Relaxed structures: Pt2SSe2Te

Sheets with different numbers of (0001) layers were taken from layered Pt2SSe2Te, stacked as in the bulk. Each sheet stands free in vacuum, and its atoms and in-plane lattice relaxed.

A sheet of Pt2SSe2Te (P3m1), 1 layer, relaxed in PBE+D3(BJ) (VASP):
6
Lattice="3.7766 0 0 -1.8883 3.2707 0 0 0 20.4906" pbc="T T F"
S 0 0 6.405
Pt 1.888 1.09 7.605
Te 0 2.18 9.029
Se 0 0 11.521
Pt 1.888 1.09 12.785
Se 0 2.18 14.092

A sheet of Pt2SSe2Te (P3m1), 2 layers, relaxed in PBE+D3(BJ) (VASP):
12
Lattice="3.7901 0 0 -1.8951 3.2823 0 0 0 30.0783" pbc="T T F"
S 0 0 6.404
Pt 1.895 1.094 7.597
Te 0 2.188 9.01
Se 0 0 11.429
Pt 1.895 1.094 12.689
Se 0 2.188 13.967
S 0 0 16.076
Pt 1.895 1.094 17.252
Te 0 2.188 18.691
Se 0 0 21.155
Pt 1.895 1.094 22.414
Se 0 2.188 23.715

A sheet of Pt2SSe2Te (P3m1), 3 layers, relaxed in PBE+D3(BJ) (VASP):
18
Lattice="3.7961 0 0 -1.898 3.2875 0 0 0 39.6659" pbc="T T F"
S 0 0 6.415
Pt 1.898 1.096 7.604
Te 0 2.192 9.012
Se 0 0 11.419
Pt 1.898 1.096 12.676
Se 0 2.192 13.951
S 0 0 16.065
Pt 1.898 1.096 17.239
Te 0 2.192 18.67
Se 0 0 21.058
Pt 1.898 1.096 22.316
Se 0 2.192 23.596
S 0 0 25.688
Pt 1.898 1.096 26.862
Te 0 2.192 28.297
Se 0 0 30.736
Pt 1.898 1.096 31.993
Se 0 2.192 33.289
